Orthorhombic InSbS3 from first principles

This crystal was modelled from InSbSe3 (Cmc21) by replacing Se by S.

Structure relaxed by HSE06+D3 in the program VASP. Also run on that structure: the hybrid PBEsol0 (VASP). Relaxed separately: r2SCAN+D3(BJ) (VASP) and the machine-learned potential SevenNet-l3i5+D3(BJ).

Computing times, on virtual CPUs of a shared Intel Xeon server
Method | k-points | One run
HSE06+D3 (VASP) | 4×3×4 | 15 min on 16 CPUs
r2SCAN+D3(BJ) (VASP) | 7×4×7 | 3.8 min on 2 CPUs
LAK (VASP) | 7×4×7 | 5.5 min on 4 CPUs
MGGAC (VASP) | 7×4×7 | 2.8 min on 4 CPUs
PBEsol0 (VASP) | 4×2×4 | 4.1 min on 16 CPUs
SevenNet-l3i5+D3(BJ) | n/a | under 1 s on 1 CPU
One run is the wall time to compute the 10-atom cell from scratch, at fixed geometry with those k-points, plus any analysis of its bands, orbitals and charges, which differs between methods. Semilocal runs correct the energies, forces and stresses of HSE06+D3 (VASP) for a coarse k-mesh, and a single run's time leaves them out.

The PBEsol0 k-mesh misses a band edge, which was reached by a step of 0.12 eV along the r2SCAN+D3(BJ) bands. Spin-orbit coupling is left out of the properties listed below, though the crystal holds Sb. The formation energy's elemental references include the S8 molecule. HSE06+D3 (VASP): In tests on layered crystals, this functional mostly had a layer's own lattice within 1%, but put the layers 2 to 3% too far apart. PBEsol0 is a global hybrid on PBEsol. The HSE06+D3 k-mesh is coarse, which can put its gap about 0.05 eV off.

The crystal is orthorhombic, Cmc21 (No. 36), with a = 3.755 Å, b = 19.272 Å, c = 6.643 Å. Its sites are S 4a (0, 0.0801, 0.336), 4a (0, 0.7398, 0.134), 4a (0, 0.4128, 0.329); In 4a (0, 0.1545, 0.005); Sb 4a (0, 0.6526, 0.495). In has 6 S at 2.57 to 3.20 Å; Sb has 6 S at 2.55 to 2.95 Å.

Property | Method and value
Band gap (eV) | HSE06+D3 gives 1.34, r2SCAN+D3(BJ) gives 0.82, PBEsol0 gives 1.89
Formation energy (eV/atom) | r2SCAN+D3(BJ) gives −0.547, SevenNet-l3i5+D3(BJ) gives −0.485
Volume per atom (Å³) | HSE06+D3 gives 24.04, r2SCAN+D3(BJ) gives 23.67, SevenNet-l3i5+D3(BJ) gives 23.66
Harmonic-mean electron mass (m_e) | r2SCAN+D3(BJ) gives 0.360
Harmonic-mean hole mass (m_e) | r2SCAN+D3(BJ) gives 0.56

In HSE06+D3 the gap is indirect.

At 0 K, SevenNet-l3i5+D3(BJ) finds it unstable against strain.